Relaxed structures: Li2TaNbO6

A uniaxial stress strained Li2TaNbO6 along [0001]. Positive strain is tensile. Indices refer to the conventional cell of the ordered crystal (R-3). The atoms and the rest of the lattice relaxed, so that the only stress is the imposed one.

Li2TaNbO6 (R-3), unstable to distortion according to a learned potential, relaxed in LDA (Quantum ESPRESSO):
{"group": "R-3", "cell": {"a": 5.101, "c": 13.641}, "sites": [["Li", "6c", 0, 0, 0.2178], ["Nb", "3b", 0, 0, 0.5], ["O", "18f", 0.0062, 0.3766, 0.7527], ["Ta", "3a", 0, 0, 0]]}

Li2TaNbO6 (R-3), +0.8% uniaxial strain along [0001], relaxed in LDA (Quantum ESPRESSO):
{"group": "R-3", "cell": {"a": 5.088, "c": 13.75}, "sites": [["Li", "6c", 0, 0, 0.2165], ["Nb", "3b", 0, 0, 0.5], ["O", "18f", 0.0064, 0.6295, 0.7528], ["Ta", "3a", 0, 0, 0]]}

Li2TaNbO6 (R-3), +1.6% uniaxial strain along [0001], relaxed in LDA (Quantum ESPRESSO):
{"group": "R-3", "cell": {"a": 5.076, "c": 13.859}, "sites": [["Li", "6c", 0, 0, 0.2148], ["Nb", "3b", 0, 0, 0.5], ["O", "18f", 0.0066, 0.3771, 0.7529], ["Ta", "3a", 0, 0, 0]]}

Li2TaNbO6 (R-3), +2.4% uniaxial strain along [0001], relaxed in LDA (Quantum ESPRESSO):
{"group": "R-3", "cell": {"a": 5.063, "c": 13.968}, "sites": [["Li", "6c", 0, 0, 0.2136], ["Nb", "3b", 0, 0, 0.5], ["O", "18f", 0.0068, 0.3773, 0.753], ["Ta", "3a", 0, 0, 0]]}

Li2TaNbO6 (R-3), +2.4% uniaxial strain along [0001], other dimensions held, relaxed in LDA (Quantum ESPRESSO):
{"group": "R-3", "cell": {"a": 5.101, "c": 13.968}, "sites": [["Li", "6c", 0, 0, 0.2155], ["Nb", "3b", 0, 0, 0.5], ["O", "18f", 0.0066, 0.6261, 0.7529], ["Ta", "3a", 0, 0, 0]]}
